Relaxed structures: Ca2Au

A uniaxial stress strained Ca2Au along [100]. Positive strain is tensile. The atoms and the rest of the lattice relaxed, so that the only stress is the imposed one.

Ca2Au (Cmce), relaxed in rMS-RPBEl (VASP):
{"group": "Cmce", "cell": {"a": 4.511, "b": 7.229, "c": 13.302}, "sites": [["Au", "4a", 0, 0, 0], ["Ca", "8f", 0, 0.157, 0.6223]]}

Ca2Au (Cmce), relaxed in r2SCAN+SOC (our DFT code):
{"group": "Cmce", "cell": {"a": 4.436, "b": 7.088, "c": 12.982}, "sites": [["Au", "4a", 0, 0, 0], ["Ca", "8f", 0, 0.1558, 0.6228]]}

Ca2Au (Cmce), relaxed in HISS (our DFT code):
{"group": "Cmce", "cell": {"a": 4.601, "b": 7.002, "c": 13.022}, "sites": [["Au", "4a", 0, 0, 0], ["Ca", "8f", 0, 0.1476, 0.626]]}

Ca2Au (Cmce), relaxed in rev-vdW-DF2 (CP2K):
{"group": "Cmce", "cell": {"a": 4.525, "b": 6.909, "c": 12.684}, "sites": [["Au", "4a", 0, 0, 0], ["Ca", "8f", 0, 0.1468, 0.6276]]}

Ca2Au (Cmce), -1% uniaxial strain along [100], relaxed in r2SCAN (our DFT code):
{"group": "Cmce", "cell": {"a": 4.392, "b": 7.06, "c": 13.185}, "sites": [["Au", "4a", 0, 0, 0], ["Ca", "8f", 0, 0.1564, 0.624]]}

Ca2Au (Cmce), -1% uniaxial strain along [100], relaxed in PBEsol (our DFT code):
{"group": "Cmce", "cell": {"a": 4.416, "b": 6.942, "c": 12.815}, "sites": [["Au", "4a", 0, 0, 0], ["Ca", "8f", 0, 0.1522, 0.625]]}

Ca2Au (Cmce), -1% uniaxial strain along [100], relaxed in rMS-RPBEl (VASP):
{"group": "Cmce", "cell": {"a": 4.467, "b": 7.225, "c": 13.426}, "sites": [["Au", "4a", 0, 0, 0], ["Ca", "8f", 0, 0.1575, 0.6223]]}

Ca2Au (Cmce), -1% uniaxial strain along [100], relaxed in r2SCAN+SOC (our DFT code):
{"group": "Cmce", "cell": {"a": 4.393, "b": 7.106, "c": 13.089}, "sites": [["Au", "4a", 0, 0, 0], ["Ca", "8f", 0, 0.1574, 0.6227]]}

Ca2Au (Cmce), -1% uniaxial strain along [100], relaxed in HSE06 (our DFT code):
{"group": "Cmce", "cell": {"a": 4.544, "b": 7.043, "c": 12.978}, "sites": [["Au", "4a", 0, 0, 0], ["Ca", "8f", 0, 0.1504, 0.6258]]}

Ca2Au (Cmce), -1% uniaxial strain along [100], relaxed in HISS (our DFT code):
{"group": "Cmce", "cell": {"a": 4.557, "b": 7.032, "c": 13.091}, "sites": [["Au", "4a", 0, 0, 0], ["Ca", "8f", 0, 0.1496, 0.6259]]}

Ca2Au (Cmce), -0.5% uniaxial strain along [100], relaxed in r2SCAN (our DFT code):
{"group": "Cmce", "cell": {"a": 4.414, "b": 7.057, "c": 13.117}, "sites": [["Au", "4a", 0, 0, 0], ["Ca", "8f", 0, 0.1557, 0.6241]]}

Ca2Au (Cmce), -0.5% uniaxial strain along [100], relaxed in PBEsol (our DFT code):
{"group": "Cmce", "cell": {"a": 4.438, "b": 6.923, "c": 12.772}, "sites": [["Au", "4a", 0, 0, 0], ["Ca", "8f", 0, 0.151, 0.6252]]}

Ca2Au (Cmce), -0.5% uniaxial strain along [100], relaxed in rMS-RPBEl (VASP):
{"group": "Cmce", "cell": {"a": 4.489, "b": 7.229, "c": 13.358}, "sites": [["Au", "4a", 0, 0, 0], ["Ca", "8f", 0, 0.1572, 0.6223]]}

Ca2Au (Cmce), -0.5% uniaxial strain along [100], relaxed in r2SCAN+SOC (our DFT code):
{"group": "Cmce", "cell": {"a": 4.415, "b": 7.1, "c": 13.026}, "sites": [["Au", "4a", 0, 0, 0], ["Ca", "8f", 0, 0.1567, 0.6228]]}

Ca2Au (Cmce), -0.5% uniaxial strain along [100], relaxed in HSE06 (our DFT code):
{"group": "Cmce", "cell": {"a": 4.567, "b": 7.027, "c": 12.942}, "sites": [["Au", "4a", 0, 0, 0], ["Ca", "8f", 0, 0.1493, 0.6258]]}

Ca2Au (Cmce), -0.5% uniaxial strain along [100], relaxed in HISS (our DFT code):
{"group": "Cmce", "cell": {"a": 4.58, "b": 7.02, "c": 13.049}, "sites": [["Au", "4a", 0, 0, 0], ["Ca", "8f", 0, 0.1487, 0.6259]]}

Ca2Au (Cmce), +0.5% uniaxial strain along [100], relaxed in r2SCAN (our DFT code):
{"group": "Cmce", "cell": {"a": 4.458, "b": 7.037, "c": 13.011}, "sites": [["Au", "4a", 0, 0, 0], ["Ca", "8f", 0, 0.1541, 0.6242]]}

Ca2Au (Cmce), +0.5% uniaxial strain along [100], relaxed in PBEsol (our DFT code):
{"group": "Cmce", "cell": {"a": 4.483, "b": 6.893, "c": 12.677}, "sites": [["Au", "4a", 0, 0, 0], ["Ca", "8f", 0, 0.149, 0.6255]]}

Ca2Au (Cmce), +0.5% uniaxial strain along [100], relaxed in rMS-RPBEl (VASP):
{"group": "Cmce", "cell": {"a": 4.535, "b": 7.226, "c": 13.235}, "sites": [["Au", "4a", 0, 0, 0], ["Ca", "8f", 0, 0.1564, 0.6224]]}

Ca2Au (Cmce), +0.5% uniaxial strain along [100], relaxed in r2SCAN+SOC (our DFT code):
{"group": "Cmce", "cell": {"a": 4.459, "b": 7.073, "c": 12.935}, "sites": [["Au", "4a", 0, 0, 0], ["Ca", "8f", 0, 0.1549, 0.623]]}

Ca2Au (Cmce), +0.5% uniaxial strain along [100], relaxed in HSE06 (our DFT code):
{"group": "Cmce", "cell": {"a": 4.613, "b": 6.981, "c": 12.882}, "sites": [["Au", "4a", 0, 0, 0], ["Ca", "8f", 0, 0.1468, 0.6261]]}

Ca2Au (Cmce), +0.5% uniaxial strain along [100], relaxed in HISS (our DFT code):
{"group": "Cmce", "cell": {"a": 4.626, "b": 6.985, "c": 12.983}, "sites": [["Au", "4a", 0, 0, 0], ["Ca", "8f", 0, 0.1465, 0.626]]}

Ca2Au (Cmce), +1% uniaxial strain along [100], relaxed in r2SCAN (our DFT code):
{"group": "Cmce", "cell": {"a": 4.48, "b": 7.03, "c": 12.952}, "sites": [["Au", "4a", 0, 0, 0], ["Ca", "8f", 0, 0.1533, 0.6243]]}

Ca2Au (Cmce), +1% uniaxial strain along [100], relaxed in PBEsol (our DFT code):
{"group": "Cmce", "cell": {"a": 4.505, "b": 6.862, "c": 12.647}, "sites": [["Au", "4a", 0, 0, 0], ["Ca", "8f", 0, 0.1474, 0.6258]]}

Ca2Au (Cmce), +1% uniaxial strain along [100], relaxed in rMS-RPBEl (VASP):
{"group": "Cmce", "cell": {"a": 4.557, "b": 7.225, "c": 13.157}, "sites": [["Au", "4a", 0, 0, 0], ["Ca", "8f", 0, 0.1558, 0.6226]]}

Ca2Au (Cmce), +1% uniaxial strain along [100], relaxed in r2SCAN+SOC (our DFT code):
{"group": "Cmce", "cell": {"a": 4.481, "b": 7.056, "c": 12.893}, "sites": [["Au", "4a", 0, 0, 0], ["Ca", "8f", 0, 0.1539, 0.6231]]}

Ca2Au (Cmce), +1% uniaxial strain along [100], relaxed in HSE06 (our DFT code):
{"group": "Cmce", "cell": {"a": 4.636, "b": 6.96, "c": 12.856}, "sites": [["Au", "4a", 0, 0, 0], ["Ca", "8f", 0, 0.1456, 0.6262]]}

Ca2Au (Cmce), +1% uniaxial strain along [100], relaxed in HISS (our DFT code):
{"group": "Cmce", "cell": {"a": 4.649, "b": 6.964, "c": 12.956}, "sites": [["Au", "4a", 0, 0, 0], ["Ca", "8f", 0, 0.1453, 0.6262]]}

Ca2Au (Cmce), +1% uniaxial strain along [100], relaxed in rev-vdW-DF2 (CP2K):
{"group": "Cmce", "cell": {"a": 4.564, "b": 6.865, "c": 12.625}, "sites": [["Au", "4a", 0, 0, 0], ["Ca", "8f", 0, 0.1443, 0.628]]}

Ca2Au (Cmce), +1% uniaxial strain along [100], other dimensions held, relaxed in r2SCAN (our DFT code):
{"group": "Cmce", "cell": {"a": 4.48, "b": 7.049, "c": 13.061}, "sites": [["Au", "4a", 0, 0, 0], ["Ca", "8f", 0, 0.1539, 0.6236]]}

Ca2Au (Cmce), +1% uniaxial strain along [100], other dimensions held, relaxed in PBEsol (our DFT code):
{"group": "Cmce", "cell": {"a": 4.505, "b": 6.907, "c": 12.725}, "sites": [["Au", "4a", 0, 0, 0], ["Ca", "8f", 0, 0.1488, 0.6248]]}

Ca2Au (Cmce), +1% uniaxial strain along [100], other dimensions held, relaxed in rMS-RPBEl (VASP):
{"group": "Cmce", "cell": {"a": 4.557, "b": 7.228, "c": 13.301}, "sites": [["Au", "4a", 0, 0, 0], ["Ca", "8f", 0, 0.1558, 0.6218]]}

Ca2Au (Cmce), +1% uniaxial strain along [100], other dimensions held, relaxed in r2SCAN+SOC (our DFT code):
{"group": "Cmce", "cell": {"a": 4.481, "b": 7.087, "c": 12.982}, "sites": [["Au", "4a", 0, 0, 0], ["Ca", "8f", 0, 0.1547, 0.6223]]}

Ca2Au (Cmce), +1% uniaxial strain along [100], other dimensions held, relaxed in HSE06 (our DFT code):
{"group": "Cmce", "cell": {"a": 4.636, "b": 7.005, "c": 12.909}, "sites": [["Au", "4a", 0, 0, 0], ["Ca", "8f", 0, 0.147, 0.6255]]}

Ca2Au (Cmce), +1% uniaxial strain along [100], other dimensions held, relaxed in HISS (our DFT code):
{"group": "Cmce", "cell": {"a": 4.649, "b": 7.007, "c": 13.004}, "sites": [["Au", "4a", 0, 0, 0], ["Ca", "8f", 0, 0.1466, 0.6255]]}
